Crystal record: In2AsBi (P4mm)

The starting structure is that of InBi (P4/nmm), with half of the Bi replaced by As in one ordered arrangement.

r2SCAN+D3(BJ): meta-GGA DFT (VASP), gave the structure
rev-vdW-DF2: plane-wave DFT (VASP), relaxed for itself

Computing times, on virtual CPUs of a shared AMD EPYC server
Method | k-points | One run
r2SCAN+D3(BJ) (VASP) | 8×8×7 | not given
r2SCAN+D3(BJ) (GPAW) | 8×8×7 | 1.8 min on 8 CPUs
rev-vdW-DF2 (VASP) | 8×8×7 | not given
r2SCAN (VASP) | 8×8×7 | not given
One run is the wall time to compute the 4-atom cell from scratch, at fixed geometry with those k-points, plus any analysis of its bands, orbitals and charges, which differs between methods.

The Fermi velocity is from interpolated bands, which at times puts it 10 to 20% too low. The density of states is a broadened average over interpolated bands, and can be 20% or more from the value at the Fermi level itself.

The crystal is tetragonal (P4mm). Its primitive cell in POSCAR format:
In2AsBi
1.0
4.6686 0 0
0 4.6686 0
0 0 5.0637
As In Bi
1 2 1
Direct
0.5 0.5 0.3289
0.5 0 0.0171
0 0.5 0.0171
0 0 0.637

Method | Formation energy (eV/atom) | Volume per atom (Å³) | Density of states at E_F (states/eV per atom) | Mean Fermi velocity (10⁵ m/s)
r2SCAN+D3(BJ) | −0.026 | 27.59 | 0.22 | 5.4
rev-vdW-DF2 | 0.026 | 27.47 | 0.30 | 5.9

It has no band gap in r2SCAN+D3(BJ).